Relaxed structures: InAl2N2P

Films of InAl2N2P with (11-20) faces were cut to different thicknesses. Each has the bulk's composition, and bare surfaces. Indices refer to the conventional cell of the ordered crystal (P3m1). The in-plane lattice was held at the bulk's, and all atoms relaxed.

The (11-20) surface of InAl2N2P (P3m1), 3.5 Å film, relaxed in r2SCAN (VASP):
12
Lattice="8.7062 0 0 0 6.0329 0 0 0 14.7325" pbc="T T F"
P 5.005 0.943 6.036
N 7.721 4.836 6.583
N 2.132 2.798 7.011
In 0.113 3.173 7.003
Al 5.999 5.132 6.993
Al 2.972 1.217 7.071
In 0.113 0.156 7.73
Al 5.999 2.115 7.74
Al 2.972 4.234 7.662
N 2.132 5.814 7.722
N 7.721 1.82 8.15
P 5.005 3.96 8.696

The (11-20) surface of InAl2N2P (P3m1), 3.5 Å film, relaxed in PBEsol (VASP):
12
Lattice="8.7426 0 0 0 6.0054 0 0 0 14.7325" pbc="T T F"
P 5.016 0.916 6.011
N 7.754 4.807 6.581
N 2.137 2.81 6.973
In 0.117 3.154 7.015
Al 6.025 5.097 7.016
Al 2.992 1.233 7.088
Al 2.992 4.235 7.645
In 0.117 0.151 7.717
Al 6.025 2.094 7.717
N 2.137 5.812 7.76
N 7.754 1.804 8.151
P 5.016 3.919 8.721

The (11-20) surface of InAl2N2P (P3m1), 5.2 Å film, relaxed in r2SCAN (VASP):
18
Lattice="8.7062 0 0 0 6.0329 0 0 0 16.465" pbc="T T F"
P 5.072 1.112 6.061
N 7.895 4.971 6.47
In 0.044 3.101 6.641
Al 6.105 5.178 6.575
N 2.104 2.827 6.772
Al 2.881 1.177 6.87
Al 5.919 1.84 8.233
N 7.798 1.897 8.233
Al 2.658 3.945 8.233
P 5.011 3.968 8.233
In 0 5.993 8.233
N 2.238 5.954 8.233
Al 2.881 1.177 9.595
N 2.104 2.827 9.693
In 0.044 3.101 9.824
Al 6.105 5.178 9.89
N 7.895 4.971 9.995
P 5.072 1.112 10.405

The (11-20) surface of InAl2N2P (P3m1), 5.2 Å film, relaxed in PBEsol (VASP):
18
Lattice="8.7426 0 0 0 6.0054 0 0 0 16.465" pbc="T T F"
P 5.098 1.124 6.048
N 7.934 4.954 6.462
Al 6.132 5.153 6.584
In 0.049 3.09 6.653
N 2.108 2.82 6.757
Al 2.898 1.17 6.874
Al 5.943 1.809 8.233
N 7.833 1.885 8.233
Al 2.654 3.927 8.233
P 5.017 3.939 8.233
N 2.24 5.915 8.233
In 0.001 5.959 8.233
Al 2.898 1.17 9.591
N 2.108 2.82 9.708
In 0.049 3.09 9.812
Al 6.132 5.153 9.881
N 7.934 4.954 10.003
P 5.098 1.124 10.417

The (11-20) surface of InAl2N2P (P3m1), 6.9 Å film, relaxed in r2SCAN (VASP):
24
Lattice="8.7062 0 0 0 6.0329 0 0 0 18.1976" pbc="T T F"
P 5.05 1.121 5.973
N 7.875 4.968 6.449
Al 6.085 5.212 6.561
In 0.085 3.135 6.691
Al 2.942 1.191 7.029
N 2.114 2.815 6.955
Al 5.986 1.907 8.03
N 7.853 1.93 8.205
P 5.036 4.001 8.209
N 2.202 5.962 8.24
In 8.679 5.986 8.161
Al 2.682 4.003 8.256
Al 2.682 0.987 9.942
P 5.036 0.985 9.989
N 2.202 2.945 9.958
In 8.679 2.97 10.036
N 7.853 4.946 9.992
Al 5.986 4.924 10.168
Al 2.942 4.207 11.169
N 2.114 5.831 11.242
In 0.085 0.119 11.507
Al 6.085 2.195 11.636
N 7.875 1.951 11.749
P 5.05 4.137 12.224

The (11-20) surface of InAl2N2P (P3m1), 6.9 Å film, relaxed in PBEsol (VASP):
24
Lattice="8.7426 0 0 0 6.0054 0 0 0 18.1976" pbc="T T F"
P 5.08 1.13 5.952
N 7.911 4.946 6.448
Al 6.11 5.186 6.575
In 0.093 3.124 6.707
N 2.124 2.809 6.937
Al 2.973 1.188 7.041
Al 6.015 1.887 8.023
N 7.89 1.919 8.209
P 5.04 3.977 8.222
N 2.2 5.931 8.243
In 8.715 5.954 8.163
Al 2.677 3.986 8.262
Al 2.677 0.983 9.935
P 5.04 0.974 9.976
N 2.2 2.929 9.954
In 8.715 2.952 10.035
N 7.89 4.921 9.989
Al 6.015 4.89 10.175
Al 2.973 4.191 11.156
N 2.124 5.812 11.26
In 0.093 0.121 11.49
Al 6.11 2.183 11.623
N 7.911 1.943 11.749
P 5.08 4.133 12.246
